Computed properties of LuAuSTe (R-3m)

This crystal was built from LaAuSTe (R-3m) by replacing La by Lu.

We optimised the atoms and lattice with plane-wave rVV10 in our DFT code, keeping the symmetry. We then ran the hybrid HSE06+D3(BJ) (our DFT code) and the hybrid HISS (our DFT code) on the result. For comparison we relaxed it with r2SCAN+D3(BJ) (our DFT code).

Computing times, on virtual CPUs of a shared AMD EPYC server
Method | k-points | One run
rVV10 (our DFT code) | 9×9×9 | 1.7 min on 1 CPU
r2SCAN+D3(BJ) (our DFT code) | 9×9×9 | 83 s on 1 CPU
MS-B86bl (VASP) | 9×9×9 | not given
HSE06+D3(BJ) (our DFT code) | 5×5×5 | 2 min on 4 CPUs
HISS (our DFT code) | 5×5×5 | 62 s on 4 CPUs
One run is the wall time to compute the 8-atom cell from scratch, at fixed geometry with those k-points, plus any analysis of its bands, orbitals and charges, which differs between methods.

Spin-orbit coupling is left out of the properties listed below, though the crystal holds Te. The formation energy's elemental references include the S8 molecule. HISS is a doubly range-separated hybrid on PBE, with exact exchange only at middle range. The geometry comes from the rVV10 functional, which tends to make lattice constants too large, by up to about 3%.

{"space_group": "R-3m (No. 166, hexagonal axes)", "abc_angstrom": [4.482, 4.482, 36.964], "angles": [90, 90, 120], "sites": [["S", "6c", 0, 0, 0.193], ["Te", "6c", 0, 0, 0.3779], ["Lu", "6c", 0, 0, 0.1158], ["Au", "6c", 0, 0, 0.2676]]}

Band gap (eV): rVV10 gives 0.00, HSE06+D3(BJ) gives 0.64, r2SCAN+D3(BJ) gives 0.29, HISS gives 0.88
Formation energy (eV/atom): rVV10 gives −0.996, r2SCAN+D3(BJ) gives −1.168
Volume per atom (Å³): rVV10 gives 26.80, r2SCAN+D3(BJ) gives 25.68
Bulk modulus (GPa): rVV10 gives 45
Shear modulus (GPa): rVV10 gives 7
Highest TO phonon at Γ (cm⁻¹): rVV10 gives 284, r2SCAN+D3(BJ) gives 300

It has no band gap in rVV10.

At 0 K, rVV10 finds no imaginary vibration at the zone centre.